Crystal record: K4NaCuSb2 (R-3m)

K4NaCuSb2 was modelled from K5CuSb2 (R-3m) by replacing 20% of the K by Na in an ordered pattern.

Method
We optimised the atoms and lattice with plane-wave PBEsol in VASP, keeping the symmetry. For comparison we relaxed it with the machine-learned potential SevenNet-0.

Computing times, on virtual CPUs of a shared server
Method | k-points | One run
PBEsol (VASP) | 5×5×5 | 2.9 min on 1 CPU
SevenNet-0 | n/a | under 1 s on 1 CPU
One run is the wall time to compute the 8-atom cell from scratch, at fixed geometry with those k-points, plus any analysis of its bands, orbitals and charges, which differs between methods.

A machine-learned potential finds that this structure, once disturbed, distorts and gains at least 10 meV per atom.

Structure
data_K4NaCuSb2
_symmetry_space_group_name_H-M 'R-3m'
_symmetry_Int_Tables_number 166
_cell_length_a 5.842
_cell_length_b 5.842
_cell_length_c 27.573
_cell_angle_alpha 90
_cell_angle_beta 90
_cell_angle_gamma 120
loop_
_atom_site_label
_atom_site_fract_x
_atom_site_fract_y
_atom_site_fract_z
Na1 0 0 0.5
K1 0 0 0.3668
K2 0 0 0.2154
Cu1 0 0 0
Sb1 0 0 0.0896

Properties
Property | PBEsol | SevenNet-0
Band gap (eV) | 0.46 | n/a
Formation energy (eV/atom) | −0.304 | −0.327
Volume per atom (Å³) | 33.96 | 34.39
Harmonic-mean electron mass (m_e) | 0.165 | n/a

In PBEsol the gap is indirect; the valence edge is mainly Sb p and Cu d; the conduction edge is mainly Sb s, Cu d and Na s.

Stability
At 0 K, PBEsol finds no imaginary vibration at the zone centre, though SevenNet-0 finds almost no stiffness against one strain.